HfWS4 (P21)

The starting structure is that of HfO2 (P2_1/c), with half of the Hf replaced by W and O replaced by S in one ordered arrangement.

We optimised the atoms and lattice with plane-wave PBEsol in GPAW, keeping the symmetry. For comparison we relaxed it with the machine-learned potential PET-MAD-S 1.6.

Computing times, on virtual CPUs of a shared Intel Xeon server
Method | k-points | One run
PBEsol (GPAW) | 5×4×4 | 1.9 min on 4 CPUs
r2SCAN (VASP) | 5×4×4 | not given
mTASK (VASP) | 5×4×4 | not given
HSE03 (VASP) | 3×2×3 | not given
HSE06 (VASP) | 3×2×3 | not given
PET-MAD-S 1.6 | n/a | under 1 s on 1 CPU
One run is the wall time to compute the 12-atom cell from scratch, at fixed geometry with those k-points, plus any analysis of its bands, orbitals and charges, which differs between methods.

The formation energy's elemental references include the S8 molecule.

The crystal is monoclinic (P21). Its primitive cell in POSCAR format:
HfWS4
1.0
5.7008 0 0.0718
0 6.2468 0
-0.9058 0 5.8278
S Hf W
8 2 2
Direct
0.432 0.7077 0.7395
0.568 0.2077 0.2605
0.5786 0.2832 0.7246
0.4214 0.7832 0.2754
0.1115 0.4063 0.035
0.8885 0.9063 0.965
0.9097 0.611 0.4833
0.0903 0.111 0.5167
0.7081 0.5444 0.0827
0.2919 0.0444 0.9173
0.2785 0.4474 0.4349
0.7215 0.9474 0.5651

Hf has 7 S at 2.51 to 2.69 Å; W has 7 S at 2.39 to 2.55 Å.

At 0 K, PBEsol finds no imaginary vibration at the zone centre.

Property | Method and value
Formation energy (eV/atom) | PBEsol gives −0.889, PET-MAD-S 1.6 gives −1.019
Volume per atom (Å³) | PBEsol gives 17.33, PET-MAD-S 1.6 gives 18.35
Bulk modulus (GPa) | PBEsol gives 87, PET-MAD-S 1.6 gives 87
Shear modulus (GPa) | PBEsol gives 47, PET-MAD-S 1.6 gives 45
Debye temperature from elasticity (K) | PBEsol gives 312, PET-MAD-S 1.6 gives 311
Highest TO phonon at Γ (cm⁻¹) | PBEsol gives 400, PET-MAD-S 1.6 gives 422

It has no band gap in PBEsol.